Relaxed structures: Y2O3

The amount of Au in Y2O3 was varied, by putting it in place of one Y atom (site 1 of 3) in cells of 30 and 15 atoms. In each cell the atoms and the lattice relaxed.

Au substituting for Y (site 1 of 3) in Y2O3 (C2/m), 8.33% Au, relaxed in r2SCAN (VASP):
30
Lattice="-0.0047 -7.0131 -0.0103 7.0227 -1.7487 0.0884 -1.4176 3.5181 8.4922" pbc="T T T"
O 0.025 -6.997 -0.002
O 4.569 -3.475 0.264
O 4.468 -7.023 0.402
Y 2.51 -3.504 1.123
Y 2.331 -7.013 1.289
Y 6.326 -7.004 1.599
Y 6.207 -3.45 1.735
O 1.378 -5.107 2.231
O 1.319 -1.915 2.231
O 6.015 -5.289 2.945
O 5.824 -1.663 2.88
O 3.619 -3.535 3.175
O 3.295 0.019 3.496
Y 1.09 -3.538 3.974
Y 4.392 -5.22 4.445
Y 4.29 -1.803 4.369
Au 1.681 0.024 4.807
O 2.104 -5.048 5.28
O 2.016 -1.942 5.251
O -0.566 -3.521 5.534
O -0.116 0.032 5.704
O 4.286 -3.452 6.126
O 4.243 -0.043 6.138
Y -0.601 -1.776 6.883
Y -0.711 1.776 6.948
Y 3.208 -1.765 7.449
Y 3.121 1.817 7.442
O 1.115 -1.772 8.211
O 1.079 1.806 8.205
O 5.49 -1.78 8.414

Au substituting for Y (site 1 of 3) in Y2O3 (C2/m), 8.33% Au, relaxed in PBEsol (VASP):
30
Lattice="-0.0045 -6.9717 -0.0125 6.9722 -1.7384 0.0849 -1.4104 3.5 8.4377" pbc="T T T"
O 0.027 -6.956 0.002
O 4.538 -3.455 0.252
O 4.431 -6.983 0.392
Y 2.495 -3.484 1.114
Y 2.309 -6.974 1.277
Y 6.283 -6.957 1.579
Y 6.147 -3.422 1.734
O 1.373 -5.074 2.22
O 1.304 -1.908 2.217
O 5.977 -5.26 2.923
O 5.794 -1.642 2.867
O 3.62 -3.511 3.135
O 3.272 0.019 3.467
Y 1.071 -3.517 3.942
Y 4.26 -1.79 4.34
Y 4.362 -5.189 4.415
Au 1.674 0.026 4.779
O 2.093 -5.011 5.24
O 2 -1.934 5.213
O -0.572 -3.501 5.498
O -0.113 0.037 5.673
O 4.246 -3.431 6.077
O 4.206 -0.043 6.092
Y -0.603 -1.763 6.838
Y -0.719 1.766 6.912
Y 3.178 -1.754 7.394
Y 3.093 1.81 7.389
O 1.102 -1.761 8.162
O 1.067 1.798 8.157
O 5.441 -1.776 8.346

Au substituting for Y (site 1 of 3) in Y2O3 (C2/m), 16.7% Au, relaxed in r2SCAN (VASP) (doubtful: the cells may differ in a second way, such as a distortion that only some of them made, so their differences needn't come from the stated change):
15
Lattice="0.0446 -3.4684 0.0711 -7.1491 1.8245 -0.2938 1.2287 0.1528 -8.4061" pbc="T T T"
O -5.89 -0.861 -8.402
O -1.462 -0.887 -8.253
Y -3.601 -0.828 -7.315
Y 0.401 -0.93 -6.991
O -4.685 0.918 -6.295
O -0.18 -2.747 -5.471
O -2.677 -1.04 -5.309
Au -4.193 -1.896 -4.368
Y -0.865 -1.044 -4.056
O -5.867 0.813 -3.435
O -0.93 -2.732 -2.554
O -3.596 -1.119 -2.593
Y -5.961 -0.907 -1.934
Y -2.792 0.671 -1.318
O -4.941 0.723 -0.589

Au substituting for Y (site 1 of 3) in Y2O3 (C2/m), 16.7% Au, relaxed in PBEsol (VASP) (doubtful: the cells may differ in a second way, such as a distortion that only some of them made, so their differences needn't come from the stated change):
15
Lattice="0.0462 -3.4485 0.0723 -7.0911 1.818 -0.3007 1.2093 0.1552 -8.3566" pbc="T T T"
O -5.854 -0.849 -8.356
O -1.467 -0.876 -8.209
Y -3.586 -0.814 -7.281
Y 0.381 -0.92 -6.945
O -4.657 0.921 -6.266
O -0.186 -2.731 -5.432
O -2.653 -1.021 -5.294
Au -4.156 -1.88 -4.349
Y -0.868 -1.041 -4.022
O -5.817 0.806 -3.424
O -3.554 -1.109 -2.584
O -0.913 -2.717 -2.533
Y -5.91 -0.902 -1.931
Y -2.769 0.669 -1.311
O -4.908 0.726 -0.596
